Relaxed structures: VSnS4

Biaxial strain was applied to a sheet of VSnS4 in its plane. Positive strain is tensile. Only the atoms relaxed in the strained cells.

A sheet of VSnS4, -0.75% biaxial strain in its plane, spin-polarized, relaxed in PBEsol (VASP):
6
Lattice="6.1748 0 0 0 3.3757 0 0 0 15.8537" pbc="T T F"
S 1.852 0 6.481
S 5.247 1.688 6.534
V 0 0 7.927
Sn 3.087 1.688 7.927
S 0.928 1.688 9.319
S 4.323 0 9.372

A sheet of VSnS4, +0.75% biaxial strain in its plane, spin-polarized, relaxed in PBEsol (VASP):
6
Lattice="6.2681 0 0 0 3.4268 0 0 0 15.8537" pbc="T T F"
S 1.881 0 6.506
S 5.332 1.713 6.555
V 0 0 7.927
Sn 3.134 1.713 7.927
S 4.387 0 9.347
S 0.936 1.713 9.299

A sheet of VSnS4, +1.5% biaxial strain in its plane, spin-polarized, relaxed in PBEsol (VASP):
6
Lattice="6.3148 0 0 0 3.4523 0 0 0 15.8537" pbc="T T F"
S 1.895 0 6.519
S 5.374 1.726 6.565
V 0 0 7.927
Sn 3.157 1.726 7.927
S 4.42 0 9.335
S 0.941 1.726 9.289
